Relaxed structures: TiRh3

The amount of Y in TiRh3 was varied, by putting it in place of one Ti atom in cells of 32 and 16 atoms. In each cell the atoms and the lattice relaxed.

TiRh3 (Pm-3m), relaxed in r2SCAN+rVV10 (our DFT code):
{"group": "Pm-3m", "cell": {"a": 3.809}, "sites": [["Rh", "3c", 0, 0.5, 0.5], ["Ti", "1a", 0, 0, 0]]}

Y substituting for Ti in TiRh3 (Pm-3m), 12.5% Y, relaxed in r2SCAN (our DFT code):
{"group": "Pm-3m", "cell": {"a": 7.692}, "sites": [["Rh", "12i", 0, 0.2583, 0.2583], ["Rh", "12j", 0.2513, 0.2513, 0.5], ["Ti", "1b", 0.5, 0.5, 0.5], ["Ti", "3c", 0, 0.5, 0.5], ["Ti", "3d", 0, 0, 0.5], ["Y", "1a", 0, 0, 0]]}

Y substituting for Ti in TiRh3 (Pm-3m), 12.5% Y, relaxed in PBEsol (our DFT code):
{"group": "Pm-3m", "cell": {"a": 7.647}, "sites": [["Rh", "12i", 0, 0.2578, 0.2578], ["Rh", "12j", 0.2512, 0.2512, 0.5], ["Ti", "1b", 0.5, 0.5, 0.5], ["Ti", "3c", 0, 0.5, 0.5], ["Ti", "3d", 0, 0, 0.5], ["Y", "1a", 0, 0, 0]]}

Y substituting for Ti in TiRh3 (Pm-3m), 12.5% Y, relaxed in BEEF-vdW (VASP):
{"group": "Pm-3m", "cell": {"a": 7.779}, "sites": [["Rh", "12i", 0, 0.2583, 0.2583], ["Rh", "12j", 0.2514, 0.2514, 0.5], ["Ti", "1b", 0.5, 0.5, 0.5], ["Ti", "3c", 0, 0.5, 0.5], ["Ti", "3d", 0, 0, 0.5], ["Y", "1a", 0, 0, 0]]}

Y substituting for Ti in TiRh3 (Pm-3m), 12.5% Y, relaxed in r2SCAN+rVV10 (our DFT code):
{"group": "Pm-3m", "cell": {"a": 7.667}, "sites": [["Rh", "12i", 0, 0.258, 0.258], ["Rh", "12j", 0.2513, 0.2513, 0.5], ["Ti", "1b", 0.5, 0.5, 0.5], ["Ti", "3c", 0, 0.5, 0.5], ["Ti", "3d", 0, 0, 0.5], ["Y", "1a", 0, 0, 0]]}

Y substituting for Ti in TiRh3 (Pm-3m), 12.5% Y, relaxed in HSE06 (our DFT code):
{"group": "Pm-3m", "cell": {"a": 7.655}, "sites": [["Rh", "12i", 0, 0.258, 0.258], ["Rh", "12j", 0.2514, 0.2514, 0.5], ["Ti", "1b", 0.5, 0.5, 0.5], ["Ti", "3c", 0, 0.5, 0.5], ["Ti", "3d", 0, 0, 0.5], ["Y", "1a", 0, 0, 0]]}

Y substituting for Ti in TiRh3 (Pm-3m), 12.5% Y, relaxed in HSE12s (our DFT code):
{"group": "Pm-3m", "cell": {"a": 7.635}, "sites": [["Rh", "12i", 0, 0.258, 0.258], ["Rh", "12j", 0.2514, 0.2514, 0.5], ["Ti", "1b", 0.5, 0.5, 0.5], ["Ti", "3c", 0, 0.5, 0.5], ["Ti", "3d", 0, 0, 0.5], ["Y", "1a", 0, 0, 0]]}

Y substituting for Ti in TiRh3 (Pm-3m), 25% Y, relaxed in r2SCAN (our DFT code):
{"group": "Im-3m", "cell": {"a": 7.745}, "sites": [["Rh", "24h", 0, 0.2575, 0.2575], ["Ti", "6b", 0, 0, 0.5], ["Y", "2a", 0, 0, 0]]}

Y substituting for Ti in TiRh3 (Pm-3m), 25% Y, relaxed in PBEsol (our DFT code):
{"group": "Im-3m", "cell": {"a": 7.698}, "sites": [["Rh", "24h", 0, 0.2571, 0.2571], ["Ti", "6b", 0, 0, 0.5], ["Y", "2a", 0, 0, 0]]}

Y substituting for Ti in TiRh3 (Pm-3m), 25% Y, relaxed in BEEF-vdW (VASP):
{"group": "Im-3m", "cell": {"a": 7.834}, "sites": [["Rh", "24h", 0, 0.2573, 0.2573], ["Ti", "6b", 0, 0, 0.5], ["Y", "2a", 0, 0, 0]]}

Y substituting for Ti in TiRh3 (Pm-3m), 25% Y, relaxed in LDA (GPAW):
{"group": "Im-3m", "cell": {"a": 7.648}, "sites": [["Rh", "24h", 0, 0.257, 0.257], ["Ti", "6b", 0, 0, 0.5], ["Y", "2a", 0, 0, 0]]}

Y substituting for Ti in TiRh3 (Pm-3m), 25% Y, relaxed in r2SCAN+rVV10 (our DFT code):
{"group": "Im-3m", "cell": {"a": 7.719}, "sites": [["Rh", "24h", 0, 0.2573, 0.2573], ["Ti", "6b", 0, 0, 0.5], ["Y", "2a", 0, 0, 0]]}

Y substituting for Ti in TiRh3 (Pm-3m), 25% Y, relaxed in HSE06 (our DFT code):
{"group": "Im-3m", "cell": {"a": 7.708}, "sites": [["Rh", "24h", 0, 0.2572, 0.2572], ["Ti", "6b", 0, 0, 0.5], ["Y", "2a", 0, 0, 0]]}

Y substituting for Ti in TiRh3 (Pm-3m), 25% Y, relaxed in HSE12s (our DFT code):
{"group": "Im-3m", "cell": {"a": 7.687}, "sites": [["Rh", "24h", 0, 0.2571, 0.2571], ["Ti", "6b", 0, 0, 0.5], ["Y", "2a", 0, 0, 0]]}
